Relaxed structures: TiGeSi

The amount of Sc in TiGeSi was varied, by putting it in place of one Ti atom (next to 5 Ge, 5 Si and 4 Ti) in cells of 36 and 12 atoms. In each cell the atoms and the lattice relaxed.

TiGeSi (P2), relaxed in PBE (VASP):
{"group": "P2", "cell": {"a": 4.931, "b": 8.465, "c": 5.002, "beta": 119.48}, "sites": [["Ge", "1a", 0, 0.1698, 0], ["Ge", "1b", 0, 0.9111, 0.5], ["Ge", "1c", 0.5, 0.6641, 0], ["Ge", "1d", 0.5, 0.085, 0.5], ["Si", "1a", 0, 0.8321, 0], ["Si", "1b", 0, 0.5793, 0.5], ["Si", "1c", 0.5, 0.3387, 0], ["Si", "1d", 0.5, 0.4168, 0.5], ["Ti", "1a", 0, 0.5003, 0], ["Ti", "1b", 0, 0.2554, 0.5], ["Ti", "1c", 0.5, 0, 0], ["Ti", "1d", 0.5, 0.7474, 0.5]]}

TiGeSi (P2), relaxed in revPBE (GPAW):
{"group": "P2", "cell": {"a": 4.956, "b": 8.51, "c": 5.027, "beta": 119.48}, "sites": [["Ge", "1a", 0, 0.1696, 0], ["Ge", "1b", 0, 0.9111, 0.5], ["Ge", "1c", 0.5, 0.664, 0], ["Ge", "1d", 0.5, 0.085, 0.5], ["Si", "1a", 0, 0.8323, 0], ["Si", "1b", 0, 0.5796, 0.5], ["Si", "1c", 0.5, 0.3387, 0], ["Si", "1d", 0.5, 0.4165, 0.5], ["Ti", "1a", 0, 0.5003, 0], ["Ti", "1b", 0, 0.2556, 0.5], ["Ti", "1c", 0.5, 0, 0], ["Ti", "1d", 0.5, 0.7472, 0.5]]}

TiGeSi (P2), relaxed in r2SCAN (VASP):
{"group": "P2", "cell": {"a": 4.905, "b": 8.436, "c": 4.97, "beta": 119.47}, "sites": [["Ge", "1a", 0, 0.1695, 0], ["Ge", "1b", 0, 0.9105, 0.5], ["Ge", "1c", 0.5, 0.6635, 0], ["Ge", "1d", 0.5, 0.0856, 0.5], ["Si", "1a", 0, 0.8327, 0], ["Si", "1b", 0, 0.5797, 0.5], ["Si", "1c", 0.5, 0.3396, 0], ["Si", "1d", 0.5, 0.4163, 0.5], ["Ti", "1a", 0, 0.5001, 0], ["Ti", "1b", 0, 0.2549, 0.5], ["Ti", "1c", 0.5, 0.9998, 0], ["Ti", "1d", 0.5, 0.7478, 0.5]]}

Sc substituting for Ti (next to 5 Ge, 5 Si and 4 Ti) in TiGeSi (P2), 8.33% Sc, relaxed in PBE (VASP):
36
Lattice="0 8.5018 0 -7.4134 0 4.3716 7.4193 0 4.3815" pbc="T T T"
Ti 0 4.256 0
Si 0.002 7.072 0.003
Ge 1.26 0.709 2.19
Sc -1.235 2.161 2.187
Ti 3.7 2.172 2.189
Si 1.272 3.565 2.183
Si -1.235 4.993 2.187
Ti 1.245 6.356 2.19
Ge -1.235 7.705 2.187
Ge 3.716 7.743 2.197
Si 4.933 2.886 4.33
Ge -2.487 1.428 4.41
Ge 2.475 1.446 4.378
Si -4.941 2.874 4.373
Si 0.017 2.886 4.426
Ti -2.469 4.256 4.375
Ti 2.475 4.262 4.378
Ge -4.941 5.637 4.373
Ge 0.009 5.647 4.374
Ge 4.941 5.647 4.382
Si -2.472 7.072 4.372
Si 2.475 7.089 4.378
Ti -4.941 8.491 4.373
Ti 0.004 8.5 4.375
Ti 4.947 8.5 4.381
Ge -1.232 0.724 6.564
Ge 3.69 0.709 6.567
Ti 1.25 2.172 6.567
Si -1.232 3.54 6.564
Si 3.678 3.565 6.573
Si -3.698 4.923 6.555
Si 1.235 4.923 6.573
Ti -1.232 6.349 6.564
Ti 3.705 6.356 6.567
Ge 1.235 7.743 6.56
Ge 0.024 1.428 8.718

Sc substituting for Ti (next to 5 Ge, 5 Si and 4 Ti) in TiGeSi (P2), 25% Sc, relaxed in PBE (VASP):
12
Lattice="-4.9818 0 -0.0063 2.4854 0 -4.4089 0 -8.5847 0" pbc="T T T"
Ge -1.248 -7.901 -2.208
Sc 1.243 -6.404 -2.204
Si -1.248 -4.948 -2.208
Si 1.243 -3.553 -2.204
Ti -1.248 -2.164 -2.208
Ge 1.243 -0.817 -2.204
Ge 0 -7.161 0
Si -2.491 -5.65 -0.003
Ti 0 -4.279 0
Ge -2.491 -2.886 -0.003
Si 0 -1.439 0
Ti -2.491 -0.014 -0.003

Sc substituting for Ti (next to 5 Ge, 5 Si and 4 Ti) in TiGeSi (P2), 25% Sc, relaxed in revPBE (GPAW):
12
Lattice="-5.0081 0 -0.0061 2.4986 0 -4.4298 0 -8.6282 0" pbc="T T T"
Ge -1.255 -7.938 -2.218
Sc 1.249 -6.435 -2.215
Si -1.255 -4.98 -2.218
Si 1.249 -3.571 -2.215
Ti -1.255 -2.178 -2.218
Ge 1.249 -0.818 -2.215
Ge 0 -7.197 0
Si -2.504 -5.679 -0.003
Ti 0 -4.301 0
Ge -2.504 -2.9 -0.003
Si 0 -1.446 0
Ti -2.504 -0.013 -0.003

Sc substituting for Ti (next to 5 Ge, 5 Si and 4 Ti) in TiGeSi (P2), 25% Sc, relaxed in r2SCAN (VASP):
12
Lattice="-4.9593 0 -0.0073 2.4731 0 -4.3831 0 -8.5621 0" pbc="T T T"
Ge -1.243 -7.884 -2.195
Sc 1.237 -6.393 -2.192
Si -1.243 -4.933 -2.195
Si 1.237 -3.537 -2.192
Ti -1.243 -2.156 -2.195
Ge 1.237 -0.825 -2.192
Ge 0 -7.146 0
Si -2.48 -5.623 -0.004
Ti 0 -4.267 0
Ge -2.48 -2.883 -0.004
Si 0 -1.429 0
Ti -2.48 -0.017 -0.004
